Ba4CuZn (P4/mmm)

The starting structure is a calculated one from the Alexandria database (agm005933647).

Structure relaxed by r2SCAN in our DFT code. Also run on that structure: the hybrid HSE06 (our DFT code). Relaxed separately: PBEsol (our DFT code) and the machine-learned potential PET-OMat-S.

Computing times, on virtual CPUs of a shared AMD EPYC server
Method | k-points | One run
r2SCAN (our DFT code) | 9×9×3 | 45 s on 1 CPU
r2SCAN (VASP) | 9×9×3 | not given
PBEsol (our DFT code) | 9×9×3 | 29 s on 1 CPU
mBEEF (VASP) | 9×9×3 | not given
r2SCAN+rVV10+SOC (our DFT code) | 9×9×3 | 50 s on 4 CPUs
HSE06 (our DFT code) | 9×9×3 | 40 s on 8 CPUs
PET-OMat-S | n/a | under 1 s on 1 CPU
One run is the wall time to compute the 6-atom cell from scratch, at fixed geometry with those k-points, plus any analysis of its bands, orbitals and charges, which differs between methods.

HSE06 tends to make a metal's bands too wide and its moments too large, so a GGA is often nearer to measurement. The density of states is a broadened average over interpolated bands, and can be 20% or more from the value at the Fermi level itself.

The crystal is tetragonal (P4/mmm). Its primitive cell in JSON:
{"lattice_angstrom": [[4.0723, 0.0, 0.0], [0.0, 4.0723, 0.0], [0.0, 0.0, 15.285]], "species": ["Cu", "Zn", "Ba", "Ba", "Ba", "Ba"], "fractional": [[0.0, 0.0, 0.0], [0.5, 0.5, 0.5], [0.0, 0.0, 0.3735], [0.0, 0.0, 0.6265], [0.5, 0.5, 0.1205], [0.5, 0.5, 0.8795]]}

Property | r2SCAN | HSE06 | PBEsol | PET-OMat-S
Formation energy (eV/atom) | −0.046 | n/a | −0.029 | −0.051
Volume per atom (Å³) | 42.25 | n/a | 38.53 | 41.94
Bulk modulus (GPa) | n/a | n/a | 17 | 14
Density of states at E_F (states/eV per atom) | 1.07 | 0.96 | 1.10 | n/a
Shear modulus (GPa) | n/a | n/a | 11 | 9
Debye temperature from elasticity (K) | n/a | n/a | 144 | 134
Highest phonon at Γ (cm⁻¹) | n/a | n/a | 113 | 98

It has no band gap in r2SCAN. It has none in HSE06 either.

At 0 K, PBEsol finds no imaginary vibration at the zone centre.